Computed properties of MgY2Ni4Sn3 (P-4m2)

This crystal was derived from MgY2Ni4Ge3 (P-4m2) by replacing Ge by Sn.

How was it computed?
The geometry is from r2SCAN (VASP, 500 eV cutoff) under symmetry constraints. Values from the machine-learned potential PET-OMat-S follow a separate relaxation.

Computing times, on virtual CPUs of a shared Intel Xeon server
Method | k-points | One run
r2SCAN (VASP) | 8×8×3 | not given
r2SCAN (GPAW) | 8×8×3 | 4.1 min on 8 CPUs
OFR2 (VASP) | 8×8×3 | not given
r2SCAN+rVV10 (VASP) | 8×8×3 | not given
PET-OMat-S | n/a | under 1 s on 1 CPU
One run is the wall time to compute the 10-atom cell from scratch, at fixed geometry with those k-points, plus any analysis of its bands, orbitals and charges, which differs between methods.

A machine-learned potential finds that this structure, once disturbed, distorts and gains at least 5 meV per atom. The properties listed below are for a state with no moment on Ni. The density of states is a broadened average over interpolated bands, and can be 20% or more from the value at the Fermi level itself.

What does the calculation predict?
Property | Method and value
Formation energy (eV/atom) | r2SCAN gives −0.481, PET-OMat-S gives −0.456
Volume per atom (Å³) | r2SCAN gives 18.83, PET-OMat-S gives 19.17
Density of states at E_F (states/eV per atom) | r2SCAN gives 0.64

It has no band gap in r2SCAN.

What is known of its stability?
At 0 K, PET-OMat-S finds it unstable, with imaginary vibration at the zone centre (down to 39i cm⁻¹).

Where are the atoms?
{"space_group": "P-4m2 (No. 115)", "abc_angstrom": [4.276, 4.276, 10.3], "angles": [90, 90, 90], "sites": [["Mg", "1a", 0, 0, 0], ["Ni", "1c", 0.5, 0.5, 0.5], ["Ni", "1d", 0, 0, 0.5], ["Ni", "2g", 0.5, 0, 0.1344], ["Sn", "1b", 0.5, 0.5, 0], ["Sn", "2g", 0.5, 0, 0.3712], ["Y", "2g", 0, 0.5, 0.2589]]}